MgHfIrIn (F-43m)

This crystal was built from MgZrIrAl (F-43m) by replacing Zr by Hf, then replacing Al by In.

We optimised the atoms and lattice with plane-wave r2SCAN in our DFT code, keeping the symmetry. For comparison we relaxed it with the hybrid HSE06 (VASP) and PBEsol (VASP).

Computing times, on virtual CPUs of a shared AMD EPYC server
Method | k-points | One run
r2SCAN (our DFT code) | 8×8×8 | 21 s on 1 CPU
PBEsol (VASP) | 8×8×8 | not given
TM (VASP) | 8×8×8 | not given
rSCAN (GPAW) | 8×8×8 | not given
DD-r2SCANH (our DFT code) | 5×5×5 | 48 s on 1 CPU
HSE06 (VASP) | 4×4×4 | not given
RPA@r2SCAN (VASP) | n/a | not given
One run is the wall time to compute the 4-atom cell from scratch, at fixed geometry with those k-points, plus any analysis of its bands, orbitals and charges, which differs between methods. One run of DD-r2SCANH (our DFT code) leaves out the run for its permittivity. Semilocal runs correct the energies, forces and stresses of HSE06 (VASP) for a coarse k-mesh, and a single run's time leaves them out. The RPA's time for a cell covers about twenty starts of its program, on the primitive cell and several k-meshes, which count as one run.

Spin-orbit coupling is left out of the properties listed below, though the crystal holds Ir. A static permittivity above about 25 can be sensitive to the pseudopotential for Hf. Programs then differ by 10 to 40%, and two that agree can share an error. The HSE06 k-mesh is coarse, which can put its gap about 0.05 eV off.

data_MgHfIrIn
_symmetry_space_group_name_H-M 'F-43m'
_symmetry_Int_Tables_number 216
_cell_length_a 6.565
_cell_length_b 6.565
_cell_length_c 6.565
_cell_angle_alpha 90
_cell_angle_beta 90
_cell_angle_gamma 90
loop_
_atom_site_label
_atom_site_fract_x
_atom_site_fract_y
_atom_site_fract_z
Mg1 0 0 0
In1 0.25 0.25 0.75
Hf1 0.25 0.25 0.25
Ir1 0 0 0.5

Property | r2SCAN | HSE06 | PBEsol
Band gap (eV) | 0.93 | 1.20 | 0.79
Formation energy (eV/atom) | −0.526 | −0.592 | −0.463
Volume per atom (Å³) | 17.68 | 17.52 | 17.39
Mean static permittivity | 33.5 | n/a | n/a
Bulk modulus (GPa) | n/a | 148 | 148
Harmonic-mean electron mass (m_e) | 1.044 | 0.911 | 1.049

In r2SCAN the gap is indirect; the valence edge is mainly Hf d and Ir d; the conduction edge is mainly Ir d and Hf d.

At 0 K, r2SCAN finds no imaginary vibration at the zone centre. The RPA's numerical error is about 5 meV per atom in a crystal with a clear gap and 15 in one without, or at times three times that, so it doesn't resolve smaller differences. In RPA@r2SCAN (VASP), at the r2SCAN geometry, this crystal's formation energy from the elements is −0.482 eV/atom.